Relaxed structures: CsInBr3

In CsInBr3, one Br atom in 18 (site 1 of 3) was replaced by S, Se or I. All runs used one cell of 30 atoms, in which the atoms and the lattice relaxed.

CsInBr3 (P-1), relaxed in PBEsol:
{"group": "P-1", "cell": {"a": 6.07, "b": 7.981, "c": 9.255, "alpha": 105.99, "beta": 97.63, "gamma": 99.88}, "sites": [["Br", "2i", 0.0347, 0.7447, 0.0417], ["Br", "2i", 0.2458, 0.5499, 0.6715], ["Br", "2i", 0.3714, 0.0995, 0.6904], ["Cs", "2i", 0.1904, 0.1782, 0.3221], ["In", "2i", 0.3277, 0.396, 0.8795]]}

S substituting for Br (site 1 of 3) in CsInBr3 (P-1), 1 in 18, spin-polarized, relaxed in PBEsol (doubtful: the cells may differ in a second way, such as a distortion that only some of them made, so their differences needn't come from the stated change):
30
Lattice="-3.0368 -5.2276 -9.0123 7.0338 -8.0454 -0.006 -7.0351 -3.0373 9.0387" pbc="T T T"
Cs -2.597 -4.968 -6.111
Br 1.829 -10.57 -6.008
Br -1.868 -10.972 -3.209
Br -0.749 -14.659 -3.059
Cs 0.885 -8.544 -3.039
Cs -4.79 -8.66 -2.948
Br 3.592 -10.941 -2.804
Br -1.971 -6.422 -2.826
In -1.559 -12.788 -1.287
In -2.861 -4.719 -1.063
In 3.039 -4.491 -0.991
Br -4.945 -6.029 -0.324
Br 0.939 -5.872 -0.299
Br -3.448 -14.426 -0.244
Br 0.883 -10.268 0.23
S -3.137 -10.819 0.261
Br 0.677 -2.276 0.428
In -5.215 -11.985 1.013
In -1.349 -3.741 1.021
In -1.128 -11.024 1.602
Br -6.241 -10.024 2.509
Br -2.471 -1.963 2.6
Br -0.464 -13.171 2.819
Cs 1.931 -7.602 2.789
Cs -4.05 -7.336 3.026
Br -0.984 -5.395 2.964
Br -1.115 -9.357 3.523
Br -4.559 -5.724 6.217
Cs -0.509 -11.692 6.295
Br -3.338 -9.302 6.253

S substituting for Br (site 1 of 3) in CsInBr3 (P-1), 1 in 18, spin-polarized, relaxed in r2SCAN (doubtful: the cells may differ in a second way, such as a distortion that only some of them made, so their differences needn't come from the stated change):
30
Lattice="-3.0205 -5.3129 -9.1757 7.1935 -8.1847 -0.068 -7.1604 -2.9903 9.2015" pbc="T T T"
Br 1.984 -10.69 -6.215
Cs -2.602 -5.038 -6.202
Br -1.83 -11.187 -3.278
Br -0.621 -14.868 -3.177
Cs 0.964 -8.671 -3.133
Cs -4.764 -8.806 -2.958
Br 3.688 -11.152 -2.886
Br -1.933 -6.477 -2.83
In -1.456 -13.028 -1.391
In -2.866 -4.774 -1.072
In 3.186 -4.597 -1.047
Br -3.343 -14.622 -0.347
Br -4.946 -6.106 -0.33
Br 1.072 -5.939 -0.337
S -3.124 -10.938 0.217
Br 0.904 -10.36 0.214
Br 0.604 -2.269 0.435
In -5.232 -12.025 0.985
In -1.421 -3.725 1.043
In -1.13 -11.106 1.572
Br -6.291 -10.079 2.474
Br -2.583 -1.984 2.627
Br -0.433 -13.267 2.771
Cs 1.991 -7.671 2.796
Br -0.958 -5.39 2.964
Cs -4.091 -7.338 3.087
Br -1.122 -9.438 3.503
Cs -0.475 -11.83 6.309
Br -3.32 -9.35 6.346
Br -4.631 -5.766 6.358

S substituting for Br (site 1 of 3) in CsInBr3 (P-1), 1 in 18, spin-polarized, relaxed in HSE06 (doubtful: the cells may differ in a second way, such as a distortion that only some of them made, so their differences needn't come from the stated change):
30
Lattice="-3.0244 -5.3306 -9.2223 7.4102 -8.2913 -0.092 -7.3514 -2.9811 9.2983" pbc="T T T"
Br 2.104 -10.792 -6.287
Cs -2.693 -5.004 -6.259
Br -1.858 -11.275 -3.287
Br -0.523 -14.954 -3.176
Cs 1.034 -8.763 -3.112
Cs -4.806 -8.799 -2.973
Br 3.864 -11.246 -2.868
Br -1.912 -6.453 -2.852
In -1.457 -13.129 -1.423
In -2.858 -4.782 -1.077
Br -3.311 -14.752 -0.393
Br -4.895 -6.154 -0.304
Br 1.237 -5.972 -0.322
S -3.146 -11.071 0.245
Br 0.847 -10.451 0.262
Br 0.578 -2.273 0.482
In -5.27 -12.102 1.023
In -1.46 -3.706 1.061
In -1.181 -11.179 1.628
Br -6.318 -10.153 2.478
Br -2.666 -1.976 2.609
Br -0.465 -13.343 2.801
Cs 2.022 -7.751 2.83
Br -0.99 -5.387 2.959
Cs -4.122 -7.402 3.168
Br -1.148 -9.517 3.555
Cs -0.368 -11.963 6.356
Br -3.38 -9.448 6.422
Br -4.653 -5.82 6.483
In -3.981 -7.683 8.23

Se substituting for Br (site 1 of 3) in CsInBr3 (P-1), 1 in 18, spin-polarized, relaxed in PBEsol (doubtful: the cells may differ in a second way, such as a distortion that only some of them made, so their differences needn't come from the stated change):
30
Lattice="-3.0906 -5.1238 -8.9479 7.1463 -7.9753 0.0546 -7.1509 -3.0844 9.033" pbc="T T T"
Br 0.655 -6.884 -6.362
Cs -2.658 -4.857 -6.065
Br 1.819 -10.453 -5.915
Br -1.947 -10.835 -3.127
Cs -4.901 -8.553 -2.959
Br -0.745 -14.495 -2.892
Cs 0.887 -8.483 -2.942
Br -2.004 -6.399 -2.831
Br 3.671 -10.831 -2.714
In -1.621 -12.614 -1.182
In -2.874 -4.702 -1.06
In 3.071 -4.468 -0.96
Br -4.946 -6.002 -0.278
Br 0.958 -5.84 -0.274
Br -3.527 -14.228 -0.154
Br 0.866 -10.187 0.314
Se -3.284 -10.501 0.418
Br 0.678 -2.26 0.418
In -1.343 -3.74 1.011
In -5.403 -11.867 1.14
In -1.134 -10.93 1.718
Br -2.48 -1.951 2.575
Cs 1.981 -7.561 2.827
Br -0.48 -13.108 2.876
Br -1.003 -5.404 2.949
Cs -4.037 -7.465 3.021
Br -1.012 -9.297 3.678
Br -4.604 -5.774 6.21
Br -3.392 -9.368 6.333
Cs -0.472 -11.672 6.375

I substituting for Br (site 1 of 3) in CsInBr3 (P-1), 1 in 18, relaxed in PBEsol:
30
Lattice="-3.3316 -5.0911 -8.8239 7.5559 -7.8005 0.0416 -7.4365 -2.8885 8.6996" pbc="T T T"
Br 0.196 -6.721 -6.017
Cs -2.87 -4.585 -6
Br 1.597 -10.335 -5.905
Br -2.037 -10.535 -2.971
Cs -5.141 -8.35 -3.003
Br 4.041 -10.459 -2.88
Br -0.654 -14.1 -2.794
Cs 0.981 -8.388 -2.836
Br -2.126 -6.242 -2.772
In -1.598 -12.321 -1.134
In -3.062 -4.466 -1.114
In 2.985 -4.386 -0.999
Br -3.664 -13.719 -0.464
Br -5.149 -5.815 -0.428
Br 0.874 -5.746 -0.4
I -4.06 -10.002 0.287
Br 1.971 -10.001 0.346
Br 0.527 -2.136 0.371
In -6.337 -11.397 1.023
In -0.138 -11.335 1.004
In -1.583 -3.479 1.001
Br -2.538 -1.664 2.615
Br -1.039 -9.543 2.677
Cs 1.915 -7.372 2.798
Br -7.27 -5.341 2.782
Br -1.14 -5.257 2.84
Cs -4.202 -7.322 2.881
Cs -0.351 -11.201 5.895
Br -4.836 -5.439 5.901
Br -3.474 -9.048 6.056

I substituting for Br (site 1 of 3) in CsInBr3 (P-1), 1 in 18, relaxed in r2SCAN:
30
Lattice="-3.3724 -5.1445 -8.9539 7.7779 -7.9054 0.0067 -7.6289 -2.8623 8.8335" pbc="T T T"
Br 0.208 -6.829 -6.146
Cs -2.915 -4.62 -6.076
Br 1.694 -10.439 -6.046
Cs -5.223 -8.417 -3.069
Br -2.035 -10.652 -3.001
Br 4.193 -10.597 -2.925
Cs 1.057 -8.49 -2.91
Br -0.567 -14.217 -2.834
Br -2.123 -6.282 -2.789
In -1.541 -12.447 -1.175
In -3.083 -4.509 -1.134
In 3.114 -4.462 -1.028
Br -3.619 -13.838 -0.509
Br -5.185 -5.844 -0.452
Br 0.989 -5.812 -0.439
I -4.193 -10.068 0.291
Br 1.992 -10.091 0.335
Br 0.477 -2.147 0.381
In -6.48 -11.465 1.025
In -0.128 -11.418 0.994
In -1.643 -3.483 1.008
Br -2.629 -1.678 2.621
Br -1.048 -9.636 2.672
Cs 1.979 -7.427 2.826
Br -7.432 -5.335 2.792
Br -1.151 -5.273 2.835
Cs -4.297 -7.344 2.923
Cs -0.31 -11.305 5.944
Br -4.947 -5.473 6.019
Br -3.507 -9.085 6.159

I substituting for Br (site 1 of 3) in CsInBr3 (P-1), 1 in 18, relaxed in HSE06:
30
Lattice="-3.3702 -5.1349 -8.9166 8.0537 -8.0349 -0.0163 -7.918 -2.9012 8.9333" pbc="T T T"
Br 1.826 -10.533 -6.06
Br 0.327 -6.911 -6.136
Cs -2.961 -4.595 -6.046
Cs -5.295 -8.486 -2.96
Br -2.011 -10.751 -2.883
Br 4.418 -10.725 -2.869
Cs 1.196 -8.599 -2.884
Br -0.484 -14.317 -2.753
Br -2.143 -6.287 -2.756
In -1.494 -12.578 -1.105
In -3.109 -4.54 -1.1
In 3.27 -4.528 -1.054
Br 1.154 -5.872 -0.451
Br -3.566 -13.966 -0.45
Br -5.21 -5.862 -0.412
I -4.321 -10.193 0.436
Br 2.004 -10.222 0.408
Br 0.41 -2.183 0.431
In -6.623 -11.563 1.147
In -0.108 -11.54 1.075
In -1.705 -3.508 1.063
Br -2.716 -1.736 2.673
Br -1.039 -9.792 2.756
Br -7.662 -5.366 2.848
Cs 2.014 -7.514 2.862
Br -1.204 -5.33 2.851
Cs -4.456 -7.369 2.99
Cs -0.274 -11.5 6.023
Br -5.124 -5.547 6.14
Br -3.63 -9.152 6.224
